Relaxed structures: MgZnSSe

The amount of As in MgZnSSe was varied, by putting it in place of one Se atom in cells of 32 and 16 atoms. In each cell the atoms and the lattice relaxed.

As substituting for Se in MgZnSSe (Pmm2), 12.5% As, spin-polarized, relaxed in PBE (VASP):
{"group": "Fmm2", "cell": {"a": 15.868, "b": 16.284, "c": 11.59}, "sites": [["As", "4a", 0, 0, 0.2331], ["Mg", "8d", 0.1198, 0, 0.3933], ["Mg", "8d", 0.1283, 0, 0.8813], ["Mg", "16e", 0.1247, 0.2485, 0.3817], ["S", "16e", 0.125, 0.1258, 0.5083], ["S", "16e", 0.1261, 0.1261, 0], ["Se", "4a", 0, 0, 0.7447], ["Se", "8b", 0.25, 0.25, 0.2427], ["Se", "8c", 0, 0.2484, 0.2419], ["Se", "8d", 0.2419, 0, 0.243], ["Zn", "8c", 0, 0.1232, 0.1162], ["Zn", "8c", 0, 0.126, 0.624], ["Zn", "16e", 0.248, 0.1257, 0.1195]]}
